Trigonal MgGeIn2O5 from first principles

This crystal was derived from CdGeGa2O5 (P3m1; itself made from Ge2Sb2Te5 by substitution) by replacing Ga by In, then replacing Cd by Mg.

Structure relaxed by r2SCAN+rVV10 in the program VASP. Also run on that structure: the hybrid HSE06 (VASP). Relaxed separately: rev-vdW-DF2 (VASP).

Computing times, on virtual CPUs of a shared Intel Xeon server
Method | k-points | One run
r2SCAN+rVV10 (VASP) | 8×8×2 | not given
rev-vdW-DF2 (VASP) | 8×8×2 | not given
r2SCAN (GPAW) | 8×8×2 | 5.4 min on 2 CPUs
TASK (VASP) | 8×8×2 | not given
HSE06 (VASP) | 6×6×2 | not given
RPA@r2SCAN (VASP) | n/a | not given
One run is the wall time to compute the 9-atom cell from scratch, at fixed geometry with those k-points, plus any analysis of its bands, orbitals and charges, which differs between methods. Semilocal runs correct the energies, forces and stresses of HSE06 (VASP) for a coarse k-mesh, and a single run's time leaves them out. The RPA's time for a cell covers about twenty starts of its program, on the primitive cell and several k-meshes, which count as one run.

A machine-learned potential finds that this structure, once disturbed, distorts and gains at least 108 meV per atom. The HSE06 k-mesh is coarse, which can put its gap about 0.05 eV off.

The crystal is trigonal (P3m1). Its primitive cell in extended XYZ format, in Å:
9
Lattice="3.2662 0 0 -1.6331 2.8286 0 0 0 12.1906" pbc="T T T"
O 0 0 11.937
O 1.633 0.943 9.71
O 0 1.886 2.637
O 0 1.886 7.385
O 1.633 0.943 4.925
In 0 0 8.198
In 0 0 4.11
Ge 1.633 0.943 1.217
Mg 0 1.886 10.834

Property | Method and value
Band gap (eV) | r2SCAN+rVV10 gives 1.31, HSE06 gives 1.99, rev-vdW-DF2 gives 0.95
Formation energy (eV/atom) | r2SCAN+rVV10 gives −1.711, rev-vdW-DF2 gives −1.651
Volume per atom (Å³) | r2SCAN+rVV10 gives 12.51, rev-vdW-DF2 gives 12.84
Harmonic-mean electron mass (m_e) | r2SCAN+rVV10 gives 0.253, HSE06 gives 0.273, rev-vdW-DF2 gives 0.229
Highest TO phonon at Γ (cm⁻¹) | rev-vdW-DF2 gives 496

In r2SCAN+rVV10 the gap is indirect; the valence edge is mainly O p and Ge s; the conduction edge is mainly In s, O s and Ge p. TASK in the program GPAW has no result, as it didn't converge within the allowed steps.

At 0 K, rev-vdW-DF2 finds it unstable, with imaginary vibration at the zone centre (down to 116i cm⁻¹). The RPA's numerical error is about 5 meV per atom in a crystal with a clear gap and 15 in one without, or at times three times that, so it doesn't resolve smaller differences. In RPA@r2SCAN (VASP), at the r2SCAN+rVV10 geometry, this crystal's formation energy from the elements is −1.650 eV/atom.